Relaxed structures: Ga6PAs5

In Ga6PAs5, a fraction x of the Ga atoms was replaced by In. Every composition used one cell of 12 atoms with 6 of these sites, and the atoms and the lattice relaxed.

InGa5PAs5 (P1), relaxed in PBEsol (VASP):
12
Lattice="-1.1601 3.2879 -6.0415 -1.1587 3.2863 6.0404 6.9685 0.0009 0.0009" pbc="T T T"
Ga 5.417 4.387 -4.016
In 6.573 1.101 -2.017
As 2.058 1.941 -2.021
Ga 1.916 4.395 -1.953
As 4.261 5.092 -1.998
Ga 3.097 1.038 0.033
Ga -1.487 4.408 -0.01
P 0.766 5.205 -0.012
As 5.371 1.968 0.112
Ga 1.916 4.398 1.922
As 4.215 5.248 1.886
As 1.927 1.914 2.034

In3Ga3PAs5 (P1), relaxed in PBEsol (VASP):
12
Lattice="-1.1896 3.3653 -6.1935 -1.1985 3.3729 6.1993 7.1459 -0.01 -0.0051" pbc="T T T"
In 6.743 1.123 -2.078
As 2.103 1.869 -2.096
In 1.957 4.499 -1.974
As 4.442 5.279 -1.939
Ga 3.17 1.061 -0.01
As 5.447 2.044 -0.013
Ga -1.539 4.518 0.051
P 0.715 5.373 0.112
In -0.401 1.128 2.044
As 2.05 2.029 1.971
Ga 1.949 4.503 1.974
As 4.293 5.255 1.957

In5GaPAs5 (Cm), relaxed in r2SCAN (VASP):
{"group": "Cm", "cell": {"a": 7.347, "b": 12.739, "c": 7.334, "beta": 109.44}, "sites": [["As", "2a", 0.1901, 0.5, 0.1189], ["As", "4b", 0.2093, 0.3314, 0.622], ["As", "4b", 0.214, 0.1567, 0.1204], ["Ga", "2a", 0.3299, 0, 0.9926], ["In", "2a", 0.3412, 0.5, 0.5025], ["In", "4b", 0.3317, 0.1591, 0.5023], ["In", "4b", 0.3328, 0.3325, 0.0009], ["P", "2a", 0.2132, 0, 0.6448]]}

In5GaPAs5 (Cm), relaxed in PBEsol (VASP):
{"group": "Cm", "cell": {"a": 7.325, "b": 12.709, "c": 7.317, "beta": 109.49}, "sites": [["As", "2a", 0.1905, 0.5, 0.1191], ["As", "4b", 0.2095, 0.3313, 0.6221], ["As", "4b", 0.2141, 0.1567, 0.1204], ["Ga", "2a", 0.3299, 0, 0.9921], ["In", "2a", 0.3414, 0.5, 0.5025], ["In", "4b", 0.3313, 0.1589, 0.5022], ["In", "4b", 0.3327, 0.3324, 0.0012], ["P", "2a", 0.2132, 0, 0.6446]]}

In6PAs5 (Cm), relaxed in r2SCAN (VASP):
{"group": "Cm", "cell": {"a": 7.439, "b": 12.885, "c": 7.439, "beta": 109.46}, "sites": [["As", "2a", 0.2078, 0.5, 0.1255], ["As", "4b", 0.2083, 0.3329, 0.6244], ["As", "4b", 0.2087, 0.1656, 0.1253], ["In", "2a", 0.3309, 0, 0.9921], ["In", "2a", 0.3406, 0.5, 0.5028], ["In", "4b", 0.3309, 0.1625, 0.5021], ["In", "4b", 0.3333, 0.3332, 0.0004], ["P", "2a", 0.2081, 0, 0.6251]]}

In6PAs5 (Cm), relaxed in PBEsol (VASP):
{"group": "Cm", "cell": {"a": 7.416, "b": 12.849, "c": 7.418, "beta": 109.45}, "sites": [["As", "2a", 0.2077, 0.5, 0.1257], ["As", "4b", 0.2084, 0.3328, 0.6244], ["As", "4b", 0.2089, 0.1655, 0.1254], ["In", "2a", 0.3307, 0, 0.9916], ["In", "2a", 0.3409, 0.5, 0.5029], ["In", "4b", 0.3308, 0.1623, 0.5021], ["In", "4b", 0.3333, 0.3332, 0.0004], ["P", "2a", 0.208, 0, 0.6251]]}
